Hexagonal RbIBr2 from first principles

RbIBr2 was derived from KIBr2 (P63/mmc) by replacing K by Rb.

r2SCAN: meta-GGA DFT (our DFT code), gave the structure
HSE06: hybrid DFT (VASP), relaxed for itself
PBEsol: plane-wave DFT (our DFT code), relaxed for itself
SevenNet-l3i5: machine-learned potential, relaxed for itself

Computing times, on virtual CPUs of a shared AMD EPYC server
Method | k-points | One run
r2SCAN (our DFT code) | 6×6×2 | 37 s on 1 CPU
PBEsol (our DFT code) | 6×6×2 | 20 s on 1 CPU
SCAN (VASP) | 6×6×2 | not given
DD-RSH-CAM (VASP) | 3×3×1 | not given
HSE06 (VASP) | 4×4×1 | not given
SevenNet-l3i5 | n/a | under 1 s on 1 CPU
One run is the wall time to compute the 8-atom cell from scratch, at fixed geometry with those k-points, plus any analysis of its bands, orbitals and charges, which differs between methods. One run of DD-RSH-CAM (VASP) leaves out the run for its permittivity. Semilocal runs correct the energies, forces and stresses of HSE06 (VASP) for a coarse k-mesh, and a single run's time leaves them out.

Spin-orbit coupling is left out of the properties listed below, though the crystal holds I. The formation energy's elemental references include the Br2 molecule and the I2 molecule. The HSE06 k-mesh is coarse, which can put its gap about 0.05 eV off.

The crystal is hexagonal (P63/mmc). Its primitive cell in extended XYZ format, in Å:
8
Lattice="5.5864 0 0 -2.7932 4.838 0 0 0 16.1831" pbc="T T T"
Rb 0 0 0
Rb 0 0 8.092
Br 0 3.225 1.318
Br 2.793 1.613 14.865
Br 2.793 1.613 9.41
Br 0 3.225 6.773
I 0 3.225 4.046
I 2.793 1.613 12.137

Rb has 6 Br at 3.48 Å.

At 0 K, r2SCAN finds a vibration that is very soft or unstable.

Property | r2SCAN | HSE06 | PBEsol | SevenNet-l3i5
Band gap (eV) | 2.24 | 3.11 | 1.94 | n/a
Formation energy (eV/atom) | −1.188 | −1.090 | −1.107 | −1.070
Volume per atom (Å³) | 54.67 | 55.65 | 53.10 | 55.53
Mean static permittivity | 5.4 | n/a | 5.6 | n/a
Harmonic-mean electron mass (m_e) | 0.893 | 0.762 | 0.811 | n/a
Mean electronic permittivity | 2.66 | n/a | 2.84 | n/a
Highest TO phonon at Γ (cm⁻¹) | 203 | n/a | 207 | 183

In r2SCAN the gap is direct; the valence edge is mainly I p and Br p; the conduction edge is mainly I p and Br p. The hybrid DD-RSH-CAM in the program VASP disagrees on the band gap, giving 4.88 eV.